Relaxed structures: TiAg2

In TiAg2, a fraction x of the Ag atoms was replaced by Au. Every composition used one cell of 12 atoms with 8 of these sites, and the atoms and the lattice relaxed.

TiAg2 (P4/nmm), relaxed in r2SCAN (VASP):
{"group": "P4/nmm", "origin": 2, "cell": {"a": 2.871, "c": 12.538}, "sites": [["Ag", "2c", 0.25, 0.25, 0.2485], ["Ag", "2c", 0.25, 0.25, 0.583], ["Ti", "2c", 0.25, 0.25, 0.9236]]}

TiAg2 (P4/nmm), relaxed in PBEsol (VASP):
{"group": "P4/nmm", "origin": 2, "cell": {"a": 2.869, "c": 12.098}, "sites": [["Ag", "2c", 0.25, 0.25, 0.2485], ["Ag", "2c", 0.25, 0.25, 0.5832], ["Ti", "2c", 0.25, 0.25, 0.9225]]}

Ti4Ag7Au (I4mm), relaxed in PBEsol (VASP):
{"group": "I4mm", "cell": {"a": 4.028, "c": 24.588}, "sites": [["Ag", "2a", 0, 0, 0.1258], ["Ag", "2a", 0, 0, 0.4586], ["Ag", "2a", 0, 0, 0.6256], ["Ag", "4b", 0, 0.5, 0.0417], ["Ag", "4b", 0, 0.5, 0.3741], ["Au", "2a", 0, 0, 0.9583], ["Ti", "2a", 0, 0, 0.2884], ["Ti", "2a", 0, 0, 0.7885], ["Ti", "4b", 0, 0.5, 0.2115]]}

Ti4Ag3Au5 (Imm2), relaxed in PBEsol (VASP):
{"group": "Imm2", "cell": {"a": 4.294, "b": 4.296, "c": 21.706}, "sites": [["Ag", "2a", 0, 0, 0.1271], ["Ag", "2a", 0, 0, 0.4571], ["Ag", "2b", 0, 0.5, 0.0429], ["Au", "2a", 0, 0, 0.6324], ["Au", "2a", 0, 0, 0.957], ["Au", "2b", 0, 0.5, 0.3688], ["Au", "2b", 0, 0.5, 0.5431], ["Au", "2b", 0, 0.5, 0.8685], ["Ti", "2a", 0, 0, 0.2908], ["Ti", "2a", 0, 0, 0.7921], ["Ti", "2b", 0, 0.5, 0.2103], ["Ti", "2b", 0, 0.5, 0.7098]]}

Ti2AgAu3 (Imma), relaxed in PBEsol (VASP):
{"group": "Imma", "cell": {"a": 4.688, "b": 4.689, "c": 18.077}, "sites": [["Ag", "4e", 0, 0.25, 0.2088], ["Au", "4e", 0, 0.25, 0.3809], ["Au", "4e", 0, 0.25, 0.7073], ["Au", "4e", 0, 0.25, 0.8803], ["Ti", "4e", 0, 0.25, 0.0431], ["Ti", "4e", 0, 0.25, 0.5454]]}

TiAu2 (P4/nmm), relaxed in PBEsol (VASP):
{"group": "P4/nmm", "origin": 2, "cell": {"a": 3.351, "c": 8.889}, "sites": [["Au", "2c", 0.25, 0.25, 0.2387], ["Au", "2c", 0.25, 0.25, 0.5853], ["Ti", "2c", 0.25, 0.25, 0.9101]]}
